Relaxed structures: TaNb2N3

In TaNb2N3, one Nb atom in 12 (site 1 of 4) was replaced by Mo or Hf. All runs used one cell of 36 atoms, in which the atoms and the lattice relaxed.

Mo substituting for Nb (site 1 of 4) in TaNb2N3 (Cm), 1 in 12, relaxed in PBE:
36
Lattice="-5.3507 -4.3668 -0.0472 -5.3507 4.3668 -0.0472 2.4428 0 -8.3769" pbc="T T T"
Nb -5.798 -1.455 -7.753
Nb -5.798 1.455 -7.753
Nb -0.455 0 -7.71
Nb -3.33 -2.91 -7.029
Nb -3.329 0 -7.035
Nb -3.33 2.91 -7.029
N -7.006 0 -6.576
N -1.653 -1.454 -6.529
N -1.653 1.454 -6.529
N -4.545 -1.447 -5.867
N -4.545 1.447 -5.867
N 0.808 0 -5.818
Ta -6.604 -1.453 -4.961
Ta -6.604 1.453 -4.961
Ta -1.247 0 -4.913
Nb -4.136 -2.909 -4.236
Nb -4.143 0 -4.235
Nb -4.136 2.909 -4.236
N -7.793 0 -3.789
N -2.446 -1.456 -3.738
N -2.446 1.456 -3.738
N -5.369 -1.447 -3.07
N -5.369 1.447 -3.07
N -0.019 0 -3.029
Ta -7.406 -1.458 -2.158
Ta -7.406 1.458 -2.158
Ta -2.077 0 -2.113
Nb -4.946 -2.905 -1.45
Mo -4.964 0 -1.455
Nb -4.946 2.905 -1.45
N -3.263 -1.453 -0.969
N -8.624 0 -1.016
N -3.263 1.453 -0.969
N -6.158 -1.443 -0.303
N -0.819 0 -0.251
N -6.158 1.443 -0.303

Hf substituting for Nb (site 1 of 4) in TaNb2N3 (Cm), 1 in 12, relaxed in PBE:
36
Lattice="-5.3779 -4.373 -0.0526 -5.3779 4.373 -0.0526 2.4469 0 -8.392" pbc="T T T"
Nb -5.826 -1.459 -7.773
Nb -5.826 1.459 -7.773
Nb -0.442 0 -7.706
Nb -3.352 -2.917 -7.047
Nb -3.348 0 -7.037
Nb -3.352 2.917 -7.047
N -7.047 0 -6.596
N -1.665 -1.458 -6.542
N -1.665 1.458 -6.542
N -4.581 -1.462 -5.886
N -4.581 1.462 -5.886
N 0.801 0 -5.832
Ta -6.635 -1.458 -4.976
Ta -6.635 1.458 -4.976
Ta -1.257 0 -4.926
Nb -4.166 -2.916 -4.252
Nb -4.153 0 -4.259
Nb -4.166 2.916 -4.252
N -2.46 -1.451 -3.756
N -7.844 0 -3.809
N -2.46 1.451 -3.756
N -5.404 -1.475 -3.114
N -5.404 1.475 -3.114
N -0.025 0 -3.048
Ta -7.462 -1.458 -2.175
Ta -7.462 1.458 -2.175
Ta -2.06 0 -2.124
Nb -4.975 -2.926 -1.458
Hf -4.968 0 -1.455
Nb -4.975 2.926 -1.458
N -3.287 -1.469 -0.972
N -8.663 0 -1.025
N -3.287 1.469 -0.972
N -6.213 -1.475 -0.281
N -6.213 1.475 -0.281
N -0.825 0 -0.24
